Relaxed structures from a DFT study of interstitial P in Y3Al5O12 (Ia-3d)

They can include metastable forms and reference structures, such as a clean host or a free molecule. Learned potentials proposed many of the starting structures, and made any amorphous part.

A periodic cell (Al40O96PY24, charge +4, atomic moments summing to 0.7 μB), relaxed in r2SCAN:
161
Lattice="0 0 -12.0104 0 12.0104 0 12.0104 0 0" pbc="T T T"
Al 9.032 1.489 -11.975
O 0.661 7.754 -11.712
O 5.386 1.798 -11.63
O 6.632 4.215 -11.638
O 7.766 0.392 -11.421
O 4.223 5.64 -11.393
O 10.254 6.403 -11.368
O 11.507 10.292 -11.396
O 1.744 11.688 -11.385
O 9.644 2.626 -10.753
O 2.413 3.382 -10.802
O 8.357 8.604 -10.813
O 3.557 9.394 -10.788
Al 6.028 3.002 -10.507
Y 0.056 3.138 -10.542
Al 0.276 8.884 -10.518
Y 5.968 8.998 -10.516
O 0.371 5.405 -10.23
O 6.361 6.625 -10.223
O 5.663 11.397 -10.224
O 11.404 0.482 -9.949
O 9.189 10.726 -9.721
Al 10.883 10.7 -9.72
O 3.424 1.211 -9.62
O 8.622 4.807 -9.619
O 2.564 7.271 -9.617
O 7.258 2.379 -9.371
O 4.814 3.606 -9.37
O 10.884 8.801 -9.406
O 1.226 9.733 -9.307
Y 1.689 0.043 -9.001
Al 4.569 0.004 -9.003
Al 3.051 3.03 -9.02
Al 8.955 3.099 -9.038
Y 10.491 5.934 -9.003
Al 1.51 6.003 -9.012
Y 4.506 6.013 -9.001
Al 7.491 6.028 -9.018
Al 3.04 9.015 -8.985
Al 8.856 8.979 -8.998
Y 7.51 11.999 -9.034
O 1.262 2.405 -8.685
O 10.809 3.633 -8.647
O 4.764 8.387 -8.635
O 7.159 9.589 -8.625
O 8.692 7.216 -8.451
P 10.958 0.906 -8.393
O 9.453 1.182 -8.356
O 2.627 4.793 -8.405
O 3.417 10.818 -8.385
O 11.372 11.45 -7.904
O 5.668 0.616 -7.789
O 6.386 5.4 -7.796
O 0.335 6.612 -7.819
Al 0.074 3.063 -7.556
Y 5.997 3.003 -7.495
Al 5.967 8.984 -7.487
Y 0.066 8.844 -7.431
O 3.582 2.615 -7.226
O 8.431 3.326 -7.22
O 2.391 8.629 -7.217
O 9.603 9.364 -7.249
O 1.708 0.339 -6.625
O 11.345 1.653 -6.627
O 10.228 5.613 -6.62
O 4.221 6.366 -6.613
O 7.789 11.64 -6.629
O 6.619 7.778 -6.377
O 5.373 10.21 -6.367
O 0.592 4.183 -6.35
Al 2.966 1.489 -6.011
Y 3.032 4.495 -5.985
Al 9.02 4.481 -6
Al 6.01 5.995 -6.003
Al 11.992 5.97 -5.973
Al 3.007 7.485 -5.999
Y 8.984 7.49 -5.991
Y 3.033 10.485 -5.982
Al 9.001 10.497 -6.028
Al 5.979 11.993 -6.012
Y 8.849 1.493 -5.856
Al 0.011 11.944 -5.851
O 0.538 10.194 -5.673
O 6.585 1.778 -5.615
O 5.391 4.209 -5.639
O 11.395 7.753 -5.609
O 4.182 0.359 -5.424
O 7.801 5.609 -5.401
O 1.769 6.359 -5.426
O 10.214 11.656 -5.403
O 2.358 2.611 -4.789
O 9.649 3.338 -4.79
O 3.59 8.627 -4.789
O 8.405 9.374 -4.8
Y 0.007 3.026 -4.455
Al 5.979 3.005 -4.488
Y 6.003 8.995 -4.499
Al 11.976 8.986 -4.489
O 0.343 0.626 -4.208
O 11.638 5.37 -4.207
O 5.636 6.603 -4.22
O 6.351 11.407 -4.23
O 8.612 1.208 -3.587
O 3.357 4.783 -3.612
O 9.373 7.219 -3.605
O 2.6 10.793 -3.64
O 4.765 2.387 -3.37
O 7.221 3.586 -3.37
O 1.189 8.401 -3.366
O 10.779 9.626 -3.372
Y 4.485 0.002 -3.007
Al 2.997 2.996 -3.001
Al 9.004 3.002 -2.974
Y 1.506 6 -3.001
Al 4.501 5.998 -3.006
Y 7.496 5.995 -3.002
Al 10.498 5.997 -3.005
Al 2.992 9.009 -3.008
Al 8.993 8.996 -3.018
Al 1.498 12.008 -3.011
Al 7.46 12.006 -3.001
Y 10.457 11.999 -2.989
O 10.788 2.358 -2.619
O 1.192 3.588 -2.626
O 7.218 8.409 -2.622
O 4.765 9.618 -2.641
O 2.597 1.211 -2.373
O 9.379 4.775 -2.398
O 3.364 7.223 -2.405
O 8.605 10.794 -2.407
O 6.343 0.606 -1.787
O 5.629 5.395 -1.782
O 11.631 6.616 -1.796
O 0.355 11.37 -1.811
Y 6.003 3.003 -1.498
Al 11.985 2.992 -1.495
Al 5.973 9 -1.516
Y 11.997 8.972 -1.539
O 8.436 2.616 -1.193
O 3.607 3.37 -1.224
O 9.645 8.662 -1.2
O 2.364 9.4 -1.217
O 1.793 5.622 -0.622
O 7.81 6.366 -0.614
O 4.192 11.656 -0.589
O 10.239 0.296 -0.536
O 11.402 4.232 -0.384
O 5.388 7.79 -0.373
O 6.56 10.23 -0.383
O 0.531 1.783 -0.304
Al 0.046 0.009 -0.149
Y 3.052 7.496 -0.053
Y 8.8 10.486 -0.097
Al 5.977 0.025 -0.002
Y 3.042 1.529 -0.015
Al 3.023 4.513 -0.013
Y 8.996 4.504 -0.026
Al 0.005 5.993 -0.04
Al 6.014 6 0
Al 9.02 7.5 -0.004
Al 2.978 10.528 -0.003

A periodic cell (Al20O48PY12, charge -3), relaxed in r2SCAN:
81
Lattice="6.0052 6.0052 -6.0052 6.0052 6.0052 6.0052 6.0052 -6.0052 -6.0052" pbc="T T T"
P 11.206 1.076 -10.431
Al 9.001 3.04 -8.965
Al 10.473 -0.252 -8.859
O 13.271 2.478 -8.575
O 9.267 1.164 -8.248
O 11.571 -0.363 -7.485
Al 11.996 3.055 -7.499
O 8.438 3.408 -7.202
O 6.819 -4.083 -6.477
O 7.764 -0.381 -6.54
O 12.613 4.288 -6.372
O 11.394 1.916 -6.293
Al 9.064 -1.448 -6.009
Y 8.993 1.533 -5.975
Al 9.046 4.53 -5.995
Y 15.02 4.568 -6.008
Al 12.027 0.107 -5.881
O 6.56 1.849 -5.683
O 7.799 5.619 -5.426
O 13.831 6.416 -5.384
O 10.234 -0.34 -5.336
O 8.508 -2.583 -4.78
O 14.366 2.656 -4.806
O 9.644 3.415 -4.778
Y 6.27 -2.672 -4.511
Al 5.958 3.149 -4.45
Y 11.993 3.101 -4.491
O 6.396 -0.407 -4.2
O 12.396 0.693 -4.171
O 11.599 5.47 -4.23
O 8.856 1.114 -3.647
O 15.202 4.753 -3.59
O 9.336 7.252 -3.617
O 4.698 2.308 -3.427
O 7.351 2.933 -3.378
O 5.775 4.575 -3.4
O 13.167 8.406 -3.303
Y 10.538 -0.086 -3.027
Y 4.512 0.077 -2.991
Al 7.56 0.147 -2.974
Al 9.067 2.932 -2.961
Al 14.982 3.011 -3.019
Al 10.426 6.008 -3.015
Y 7.327 6.121 -2.951
Y 13.496 6.058 -3.005
Al 9.027 9.024 -2.97
O 4.815 -2.321 -2.646
O 10.839 2.48 -2.626
O 13.194 3.672 -2.645
O 8.579 -1.22 -2.431
O 2.63 1.282 -2.367
O 9.253 4.814 -2.442
O 6.398 0.654 -1.758
O 11.577 6.59 -1.796
Y 6.052 3.143 -1.606
Al 12.026 3.073 -1.491
Y 11.988 8.971 -1.5
O 8.545 2.628 -1.172
O 3.629 3.445 -1.24
O 9.614 8.647 -1.217
O 10.146 0.337 -0.883
O 4.228 -0.318 -0.602
O 7.783 6.449 -0.553
O 11.384 4.277 -0.358
Al 6.039 0.078 -0.009
Y 3.01 1.534 -0.005
Y 8.961 4.537 -0.003
Al 11.981 6.099 -0.001
Al 9.014 7.547 0.016
Al 9.174 1.519 0.107
O 11.343 10.207 0.178
O 5.41 1.846 0.349
O 6.635 4.28 0.43
O 10.211 6.399 0.599
O 9.21 2.845 1.268
Al 6.04 3.02 1.493
O 8.66 4.895 2.48
O 4.795 3.603 2.632
Al 7.534 6.088 3.016
O 6.437 5.398 4.175
Al 6.056 5.945 5.867

A periodic cell (Al20O48PY12, charge -1), relaxed in r2SCAN:
81
Lattice="6.0052 6.0052 -6.0052 6.0052 6.0052 6.0052 6.0052 -6.0052 -6.0052" pbc="T T T"
O 11.652 0.592 -10.254
Al 10.537 -0.012 -9.029
O 13.171 2.385 -8.757
O 9.421 1.211 -8.435
Al 12.058 3.014 -7.544
O 8.591 3.369 -7.235
O 7.899 -0.374 -6.57
O 6.639 -4.202 -6.387
O 11.456 1.808 -6.407
O 12.622 4.245 -6.406
Al 9.107 -1.495 -6.027
Y 9.063 1.494 -6.02
Al 9.097 4.519 -5.998
Y 15.021 4.526 -6.027
Al 6.105 -0.067 -5.931
O 6.759 1.792 -5.644
O 7.767 5.554 -5.515
O 10.296 -0.343 -5.423
O 13.815 6.39 -5.425
O 8.423 -2.593 -4.853
O 14.47 2.624 -4.796
O 9.682 3.385 -4.801
Al 6.023 2.987 -4.56
Y 5.996 -3.023 -4.531
Y 12.054 3.022 -4.524
O 12.408 0.656 -4.256
O 11.651 5.442 -4.261
O 6.431 -0.604 -4.196
O 9.223 7.161 -3.909
O 8.68 1.272 -3.634
O 15.412 4.79 -3.632
O 4.83 2.402 -3.403
O 7.228 3.614 -3.411
O 13.262 8.382 -3.384
Al 8.954 -2.922 -3.115
Al 10.455 6.048 -3.09
Al 3.065 -3.02 -3.043
Y 4.522 -0.042 -2.981
Y 10.52 0.037 -3.037
Al 7.531 0.083 -3.024
Al 3.054 3.002 -3.04
Al 9.032 3.031 -3.034
Y 7.527 6.014 -3.027
Y 13.549 5.996 -3.033
O 4.822 -2.386 -2.669
O 10.833 2.43 -2.648
O 13.271 3.602 -2.648
O 8.651 -1.124 -2.481
O 9.365 4.778 -2.469
O 2.682 1.234 -2.436
O 6.398 0.647 -1.798
O 5.655 5.405 -1.805
O 11.828 6.121 -1.736
Y 6.032 3.014 -1.525
Al 12.039 3.034 -1.512
P 10.616 7.571 -1.535
Y 12.397 9.383 -1.529
O 3.666 3.381 -1.252
O 9.123 8.807 -1.305
O 8.425 2.636 -1.246
O 4.253 -0.336 -0.614
O 10.238 0.397 -0.62
O 7.798 6.34 -0.586
O 11.413 4.153 -0.304
Y 2.977 1.509 -0.072
Al 6.022 0.035 -0.01
Al 12.01 0.047 -0.009
Al 9.015 1.514 -0.027
Y 9.04 4.509 -0.026
Al 6.05 6.011 -0.016
Al 9.07 7.444 0.018
O 11.401 10.238 0.331
O 5.422 1.812 0.353
O 6.636 4.207 0.361
O 10.187 6.214 0.853
O 9.618 2.627 1.199
Al 6.006 3.005 1.512
O 8.576 4.75 2.46
O 4.813 3.744 2.597
Al 7.54 6.079 2.944
O 6.389 5.576 4.183

A periodic cell (Al20O48PY12, charge +1), relaxed in r2SCAN:
81
Lattice="6.0052 6.0052 -6.0052 6.0052 6.0052 6.0052 6.0052 -6.0052 -6.0052" pbc="T T T"
O 11.673 0.629 -10.175
Al 10.493 0.012 -9.012
Al 14.865 2.961 -8.959
O 13.157 2.417 -8.607
O 9.366 1.229 -8.41
Al 11.944 3.016 -7.491
O 8.369 3.367 -7.209
O 7.831 -0.344 -6.6
O 6.539 -4.206 -6.403
O 11.351 1.752 -6.392
O 12.576 4.217 -6.368
Al 8.921 -1.591 -6.07
Al 6.005 0.023 -5.985
Y 9.015 1.52 -6.025
Al 8.991 4.515 -6.024
Y 14.973 4.485 -5.969
Al 6.029 5.975 -5.904
O 6.613 1.789 -5.664
O 10.363 -0.698 -5.452
O 7.784 5.628 -5.388
O 13.735 6.373 -5.36
O 8.316 -2.637 -4.796
O 14.396 2.637 -4.796
O 9.599 3.39 -4.818
Y 5.963 -3.003 -4.493
Al 5.997 2.979 -4.518
Y 12.021 3.023 -4.524
O 12.361 0.703 -4.278
O 6.369 -0.596 -4.221
O 11.603 5.418 -4.22
O 8.65 1.228 -3.692
O 15.386 4.793 -3.61
O 9.277 7.178 -3.605
O 4.765 2.375 -3.413
O 7.207 3.592 -3.379
O 13.234 8.386 -3.351
Al 8.978 3.091 -3.063
Y 4.459 0 -3.013
Al 7.515 -0.003 -3.029
Y 7.481 5.986 -2.99
Al 10.48 6.025 -3.01
Y 13.497 6.009 -3.008
O 10.836 2.669 -2.651
O 4.751 -2.368 -2.617
O 13.265 3.659 -2.645
Y 10.351 0.594 -2.362
O 2.573 1.205 -2.419
O 9.343 4.807 -2.393
O 8.654 -1.167 -2.32
O 6.367 0.594 -1.813
O 5.609 5.407 -1.793
O 11.624 6.612 -1.786
Y 5.973 2.936 -1.559
Al 12.083 3.113 -1.485
Y 11.986 8.983 -1.496
O 8.588 2.455 -1.293
O 3.583 3.309 -1.241
O 9.605 8.648 -1.216
O 4.196 -0.355 -0.615
O 7.824 6.419 -0.648
O 11.444 4.266 -0.347
O 10.2 0.359 -0.249
Y 9.067 4.502 -0.071
Al 6.12 6.032 -0.109
Al 5.977 0.003 -0.01
Y 2.989 1.476 0.009
Al 9.025 7.517 0.009
O 6.863 4.11 0.088
Al 8.942 1.52 0.151
O 5.422 1.797 0.333
O 11.415 10.199 0.374
O 10.221 6.377 0.608
O 9.59 2.696 1.254
Al 6.218 2.991 1.374
P 5.053 4.803 2.056
O 8.584 4.801 2.409
O 4.587 3.255 2.473
Al 8.987 3.039 3.022
Al 7.416 5.997 2.986
Al 8.996 8.988 2.984
O 6.303 5.453 4.284

A periodic cell (Al20O48PY12, charge +1), relaxed in r2SCAN:
81
Lattice="6.0052 6.0052 -6.0052 6.0052 6.0052 6.0052 6.0052 -6.0052 -6.0052" pbc="T T T"
Al 11.984 -0.005 -11.985
O 11.595 0.613 -10.218
Al 10.506 0.005 -8.99
O 13.274 2.218 -8.77
O 9.399 1.256 -8.404
Al 12.271 2.59 -7.439
O 8.277 3.241 -7.215
P 11.069 4.581 -6.695
O 7.798 -0.381 -6.589
O 13.034 3.744 -6.409
O 6.597 -4.198 -6.349
O 11.355 1.634 -6.318
Al 8.996 -1.526 -5.986
Al 6.011 -0.02 -5.999
Al 8.726 4.376 -5.952
Y 15.093 4.465 -5.965
Y 9.014 1.451 -5.945
O 6.585 1.749 -5.586
O 10.221 -0.447 -5.352
O 13.91 6.401 -5.375
O 7.704 5.632 -5.312
O 8.382 -2.656 -4.789
O 14.49 2.598 -4.723
O 9.395 3.331 -4.704
Y 6.025 -2.983 -4.491
Al 6.008 2.983 -4.475
Y 11.971 2.997 -4.513
O 6.356 -0.621 -4.193
O 12.387 0.553 -4.181
O 11.71 5.466 -4.245
O 9.423 7.19 -3.661
O 8.664 1.172 -3.573
O 15.379 4.796 -3.569
O 4.772 2.428 -3.352
O 13.172 8.361 -3.41
O 7.189 3.589 -3.31
Y 4.491 0.196 -3.131
Al 7.514 -0.018 -2.986
Y 10.516 -0.024 -2.971
Al 14.975 3.022 -2.987
Y 7.534 5.934 -3.031
Al 10.53 5.989 -3.012
Al 9.03 8.973 -3.018
Al 14.861 8.969 -2.992
Al 8.986 2.962 -2.942
Y 13.525 5.97 -2.945
O 10.791 2.384 -2.627
O 13.191 3.646 -2.634
O 8.628 -1.257 -2.403
O 2.577 1.277 -2.408
O 9.398 4.785 -2.374
O 5.066 -2.221 -2.249
O 6.438 0.789 -1.825
O 5.638 5.401 -1.777
O 11.65 6.582 -1.774
Al 11.996 3.009 -1.503
Y 5.959 3.082 -1.51
Y 11.959 8.936 -1.486
O 3.581 3.363 -1.205
O 9.624 8.599 -1.226
O 8.46 2.646 -1.144
O 3.67 -0.475 -0.96
O 10.259 0.368 -0.601
O 7.764 6.41 -0.595
O 11.403 4.209 -0.346
Al 6.244 0.316 0.033
Y 2.905 1.498 -0.016
Al 9.124 1.535 0.048
Y 9.01 4.524 0.008
Al 8.998 7.514 0.015
Al 5.997 5.943 0.064
O 5.353 1.836 0.348
O 6.636 4.21 0.39
O 11.42 10.19 0.384
O 10.218 6.371 0.6
O 9.673 2.679 1.312
Al 5.966 3.031 1.508
O 8.694 4.772 2.461
O 4.778 3.602 2.652
Al 7.518 5.988 3.053
O 6.401 5.373 4.268

A periodic cell (Al20O48PY12, charge +3), relaxed in r2SCAN:
81
Lattice="6.0052 6.0052 -6.0052 6.0052 6.0052 6.0052 6.0052 -6.0052 -6.0052" pbc="T T T"
O 11.707 0.64 -10.36
Al 10.511 -0.11 -9.376
Al 9.078 3.003 -8.969
O 13.237 2.32 -8.576
O 9.645 1.008 -8.243
Al 12.041 3.107 -7.533
O 8.449 3.333 -7.193
Al 10.897 0.392 -6.927
O 7.701 -0.34 -6.65
O 6.678 -4.247 -6.43
O 11.228 2.04 -6.391
O 12.665 4.274 -6.387
Al 8.849 -1.514 -6.022
Al 9.08 4.505 -6.013
Y 14.966 4.48 -6.044
Y 8.694 1.608 -5.733
O 6.517 1.804 -5.603
O 9.975 -0.253 -5.497
O 7.829 5.619 -5.451
O 13.802 6.386 -5.388
O 8.387 -2.665 -4.777
O 14.376 2.575 -4.795
O 9.596 3.432 -4.71
Y 6.08 -3.053 -4.511
Al 5.969 3.041 -4.478
Y 11.964 3.148 -4.507
O 6.44 -0.612 -4.224
O 11.66 5.422 -4.205
O 15.298 4.747 -3.749
O 9.388 7.199 -3.636
O 8.643 1.224 -3.513
O 4.775 2.417 -3.353
O 7.248 3.573 -3.381
O 13.308 8.345 -3.302
Y 7.558 5.922 -3.184
Y 4.564 -0.002 -3.006
Al 7.521 -0.025 -2.971
Y 10.492 -0.025 -2.96
Al 14.987 2.986 -3.015
Al 10.517 6.008 -2.986
Y 13.519 5.986 -2.958
Al 9.022 8.962 -3.003
Al 9.036 3.013 -2.941
O 4.838 -2.371 -2.689
O 10.837 2.349 -2.659
O 13.228 3.611 -2.653
O 8.661 -1.253 -2.412
O 2.683 1.201 -2.368
O 9.395 4.797 -2.339
O 5.601 5.275 -2.111
O 6.398 0.629 -1.786
O 11.62 6.625 -1.773
Y 6.015 2.958 -1.538
Al 12.053 2.955 -1.526
Y 11.991 9.005 -1.481
O 8.427 2.653 -1.176
O 3.582 3.425 -1.222
O 9.637 8.592 -1.211
O 10.219 0.348 -0.651
O 4.277 -0.368 -0.605
O 11.46 4.162 -0.367
O 7.944 6.231 -0.348
Al 6.043 0.036 0.004
Y 3.048 1.508 -0.017
Al 9.012 1.467 -0.004
Y 9.28 4.382 0.018
Al 12.006 5.984 -0.002
Al 9.153 7.512 0.081
O 5.455 1.831 0.357
P 6.597 5.801 0.367
O 11.398 10.255 0.395
O 6.786 4.213 0.505
O 10.302 6.333 0.652
O 9.651 2.527 1.27
Al 6.066 2.912 1.579
O 6.542 6.438 1.811
O 8.701 4.748 2.426
O 4.826 3.599 2.615
Al 7.631 5.915 3.159
O 6.374 5.357 4.215
Al 6.037 6.008 5.937

A periodic cell (Al40O96PY24, charge +3), relaxed in r2SCAN:
161
Lattice="0 0 -12.0104 0 12.0104 0 12.0104 0 0" pbc="T T T"
Al 9.006 1.481 -12.005
Al 11.986 6.003 -11.998
Al 3.018 10.538 -12.006
Y 9.001 10.526 -11.998
Al 0.001 12.008 -12
Al 9.142 7.545 -11.892
Y 2.67 7.626 -11.757
O 5.429 1.843 -11.673
P 6.583 5.817 -11.639
O 0.496 7.825 -11.59
O 11.378 10.241 -11.63
O 6.77 4.234 -11.517
O 3.948 5.762 -11.502
O 7.785 0.385 -11.385
O 1.79 11.647 -11.408
O 10.279 6.346 -11.348
O 9.646 2.601 -10.79
O 2.366 3.364 -10.796
O 8.37 8.628 -10.764
O 3.556 9.441 -10.723
Y 0.033 2.948 -10.471
Al 6.005 2.94 -10.452
Al 11.949 9.07 -10.454
Y 5.938 9.186 -10.51
O 11.651 0.595 -10.203
O 0.402 5.401 -10.211
O 6.536 6.434 -10.19
O 5.632 11.442 -10.225
O 3.393 1.228 -9.627
O 8.691 4.758 -9.588
O 9.376 10.793 -9.604
O 2.601 7.248 -9.524
O 4.792 3.656 -9.414
O 7.23 2.387 -9.349
O 10.763 8.406 -9.348
O 1.197 9.62 -9.348
Al 4.503 0.016 -8.987
Y 7.524 0.004 -8.973
Al 3.006 2.99 -9.013
Al 9.04 2.981 -8.982
Al 1.486 5.996 -8.96
Y 10.554 5.996 -8.969
Al 8.992 9.019 -8.979
Y 1.505 12.005 -8.983
Al 10.515 12 -8.987
Y 4.458 6.009 -8.942
Al 2.995 9.048 -8.941
Al 7.619 5.905 -8.833
O 4.818 8.364 -8.676
O 7.201 9.633 -8.652
O 1.237 2.387 -8.616
O 10.82 3.591 -8.63
O 9.385 1.21 -8.387
O 2.644 4.787 -8.411
O 8.66 7.207 -8.36
O 3.389 10.805 -8.37
O 5.644 0.606 -7.783
O 6.346 5.373 -7.785
O 0.371 6.616 -7.759
O 11.642 11.39 -7.77
Al 0.008 2.981 -7.489
Y 5.997 2.972 -7.479
Al 6.008 9.003 -7.516
Y 11.998 9.023 -7.466
O 3.627 2.623 -7.233
O 8.408 3.376 -7.215
O 2.416 8.659 -7.188
O 9.597 9.375 -7.198
O 1.79 0.346 -6.603
O 10.24 5.629 -6.596
O 4.195 6.368 -6.637
O 7.792 11.63 -6.598
O 11.405 1.773 -6.362
O 0.603 4.211 -6.365
O 6.637 7.784 -6.419
O 5.389 10.199 -6.37
Al 6.008 6.014 -6.06
Al 3.007 1.483 -6.019
Y 9.02 1.487 -5.993
Y 2.938 4.472 -6.038
Al 9.043 4.484 -6.001
Al 0.002 6.003 -5.977
Al 2.986 7.5 -5.991
Y 9.042 7.514 -5.999
Y 2.997 10.507 -5.969
Al 8.999 10.501 -5.974
Al 0.001 11.998 -5.983
Al 6.01 11.997 -6.001
O 6.614 1.778 -5.637
O 5.399 4.231 -5.612
O 11.41 7.785 -5.602
O 0.617 10.208 -5.594
O 4.226 0.364 -5.394
O 7.805 5.62 -5.431
O 1.775 6.377 -5.388
O 10.222 11.624 -5.376
O 2.383 2.594 -4.804
O 9.626 3.367 -4.772
O 8.387 9.357 -4.763
O 3.592 8.576 -4.72
Al 6.011 2.987 -4.518
Y 12.005 2.982 -4.496
Al 0.033 8.98 -4.466
Y 6.021 9.013 -4.526
O 5.66 6.655 -4.347
O 0.36 0.607 -4.199
O 11.644 5.393 -4.186
O 6.382 11.397 -4.219
O 3.266 4.753 -3.741
O 8.65 1.201 -3.595
O 9.349 7.196 -3.608
O 2.623 10.807 -3.592
O 4.789 2.416 -3.369
O 7.246 3.574 -3.394
Al 4.48 5.897 -3.35
O 1.265 8.363 -3.31
O 10.801 9.566 -3.347
Y 7.525 5.932 -3.188
Al 1.493 0.012 -2.988
Y 4.505 0.015 -3.034
Al 2.973 2.982 -3.026
Al 9.018 2.973 -3.001
Y 1.47 5.991 -2.977
Al 10.5 6.007 -2.992
Al 8.992 8.982 -2.982
Al 3.006 9.078 -2.983
Al 7.515 11.998 -3.008
Y 10.509 11.989 -3.001
O 4.783 9.661 -2.674
O 10.787 2.396 -2.606
O 1.215 3.596 -2.624
O 7.188 8.339 -2.578
O 2.639 1.22 -2.386
O 9.36 4.797 -2.368
O 8.626 10.765 -2.388
O 3.619 6.993 -2.206
O 5.59 5.287 -2.097
O 6.377 0.629 -1.804
O 11.592 6.629 -1.766
O 0.37 11.392 -1.777
Y 6.009 2.952 -1.558
Al 0.02 2.963 -1.5
Y 11.978 9.038 -1.488
Al 6.007 9.141 -1.531
O 8.389 2.636 -1.194
O 3.579 3.432 -1.229
O 9.601 8.611 -1.183
O 2.414 9.354 -1.187
Al 4.881 6.411 -0.902
O 10.219 0.363 -0.605
O 1.671 5.676 -0.644
O 4.239 11.658 -0.599
O 0.616 1.769 -0.36
O 11.452 4.19 -0.354
O 5.219 8.061 -0.38
O 6.646 10.29 -0.375
O 7.928 6.271 -0.331
Al 6.023 0.041 -0.011
Y 2.989 1.507 -0.009
Y 9.264 4.4 -0.031
Al 2.828 4.501 -0.035

A periodic cell (Al20O48PY12, charge +5), relaxed in r2SCAN:
81
Lattice="6.0052 6.0052 -6.0052 6.0052 6.0052 6.0052 6.0052 -6.0052 -6.0052" pbc="T T T"
O 11.591 0.614 -10.224
Al 10.468 -0.002 -8.994
Al 9.179 2.941 -8.892
O 13.342 2.262 -8.635
O 9.285 1.156 -8.354
Al 12.1 2.852 -7.525
O 8.399 3.336 -7.229
O 7.67 -0.465 -6.58
O 6.604 -4.231 -6.382
O 11.447 1.681 -6.398
O 12.694 4.061 -6.417
Al 12.139 5.735 -6.176
Al 8.925 -1.584 -5.982
Al 11.739 -0.052 -5.98
Y 8.902 1.458 -5.976
Al 9.051 4.469 -5.993
Y 15.056 4.515 -5.958
Al 5.989 -0.113 -5.827
O 6.521 1.728 -5.694
O 13.773 6.337 -5.502
O 10.101 -0.429 -5.381
O 7.825 5.636 -5.403
O 14.422 2.587 -4.791
O 9.62 3.288 -4.82
O 8.449 -2.779 -4.749
Y 6.068 -3.061 -4.486
Y 11.997 2.93 -4.518
Al 6.011 2.953 -4.501
O 12.382 0.524 -4.285
O 11.758 5.425 -4.335
O 6.396 -0.703 -4.144
Al 11.317 7.051 -4.064
O 8.587 1.186 -3.616
O 15.373 4.764 -3.604
O 4.806 2.369 -3.359
O 7.245 3.566 -3.375
O 9.652 7.058 -3.358
O 12.67 8.049 -3.409
Y 7.363 5.86 -3.215
Al 7.491 -0.012 -2.967
Al 9.011 2.892 -3.034
Al 8.983 -2.862 -2.918
Y 4.514 -0.066 -2.938
Y 10.472 0.047 -2.938
Y 13.539 5.77 -2.889
O 4.87 -2.479 -2.603
O 10.777 2.342 -2.65
O 13.19 3.537 -2.637
O 9.526 4.699 -2.593
O 2.639 1.163 -2.449
O 8.607 -1.189 -2.323
P 9.888 6.067 -2.146
O 6.351 0.612 -1.766
O 5.668 5.416 -1.796
O 11.302 6.367 -1.698
Y 6.013 2.972 -1.518
Al 11.946 2.975 -1.495
Y 12.053 9.187 -1.452
O 3.56 3.381 -1.256
O 8.434 2.68 -1.193
O 8.709 6.351 -1.153
O 9.762 8.707 -1.18
O 4.263 -0.384 -0.584
O 10.232 0.373 -0.602
O 11.314 4.146 -0.304
Y 2.89 1.482 -0.223
Al 11.977 0.019 -0.014
Al 8.989 1.472 -0.009
Al 9.287 7.595 0.109
O 6.665 4.348 0.294
Y 9 4.372 0.255
O 11.454 10.25 0.439
O 5.192 2.006 0.492
O 10.231 6.294 0.81
O 9.518 2.523 1.323
Al 5.946 3.332 1.493
O 8.544 4.632 2.477
O 4.751 3.755 2.679
Al 7.485 5.976 2.983
Al 9.021 8.966 2.979
O 6.379 5.425 4.236

A periodic cell (Al20O48PY12, charge +5), relaxed in r2SCAN:
81
Lattice="6.0052 6.0052 -6.0052 6.0052 6.0052 6.0052 6.0052 -6.0052 -6.0052" pbc="T T T"
Al 11.972 -0.027 -11.97
O 11.64 0.595 -10.189
Al 10.535 -0.05 -8.98
Al 14.954 3.013 -8.995
Al 9.023 2.94 -8.935
O 13.193 2.344 -8.629
O 9.388 1.163 -8.388
Al 12.01 2.95 -7.484
O 8.428 3.379 -7.183
O 7.828 -0.354 -6.571
O 11.39 1.762 -6.353
O 12.686 4.136 -6.391
O 6.536 -4.199 -6.325
Al 9.062 -1.531 -5.987
Al 11.943 -0.008 -5.999
Y 9.127 1.529 -6.033
Y 15.078 4.449 -5.984
Al 12.15 5.858 -6.011
Al 8.978 4.49 -5.918
Al 6.45 0.096 -5.586
O 6.611 1.817 -5.627
O 10.22 -0.375 -5.372
O 7.736 5.611 -5.377
O 13.859 6.322 -5.363
O 8.323 -2.593 -4.789
O 14.467 2.526 -4.777
O 9.57 3.359 -4.695
Y 12.021 2.948 -4.509
Y 5.969 -3.097 -4.417
Al 6.007 3.012 -4.444
O 11.759 5.255 -4.271
O 12.365 0.568 -4.204
O 6.277 -0.655 -4.052
Al 10.795 6.624 -3.902
O 9.228 7.232 -3.697
O 8.552 1.123 -3.612
O 15.435 4.712 -3.581
O 4.817 2.258 -3.37
O 7.242 3.59 -3.29
O 13.232 8.385 -3.315
Y 10.487 -0.052 -3.001
Al 8.947 2.808 -3.001
Al 3.046 2.922 -3.013
Y 13.636 5.883 -3.038
Y 7.488 5.97 -3.005
Al 7.491 -0.055 -2.855
Y 4.447 -0.111 -2.699
O 4.769 -2.43 -2.567
O 10.747 2.367 -2.622
O 13.278 3.531 -2.646
O 8.627 -1.26 -2.339
O 2.614 1.172 -2.335
O 9.505 4.915 -2.108
O 11.47 6.552 -2.118
O 5.639 5.348 -1.763
O 6.369 0.598 -1.666
Al 12.065 2.855 -1.6
Y 5.955 2.951 -1.486
Y 12.066 9.146 -1.454
P 10.65 5.508 -1.352
O 9.614 8.584 -1.252
O 8.387 2.612 -1.165
O 3.649 3.31 -1.181
O 11.505 4.388 -0.701
O 10.24 0.328 -0.608
O 7.732 6.296 -0.563
O 4.22 -0.362 -0.456
Al 8.881 7.514 -0.105
Y 2.804 1.517 -0.039
Al 9.06 1.452 0.019
O 10.284 6.206 0.015
Y 8.602 4.353 0.265
O 6.473 4.155 0.394
O 11.402 10.208 0.425
O 5.367 1.63 0.719
O 9.646 2.627 1.234
Al 5.999 3.027 1.61
O 8.63 4.786 2.429
O 4.76 3.571 2.693
Al 7.477 6.003 3.025
O 6.364 5.391 4.244
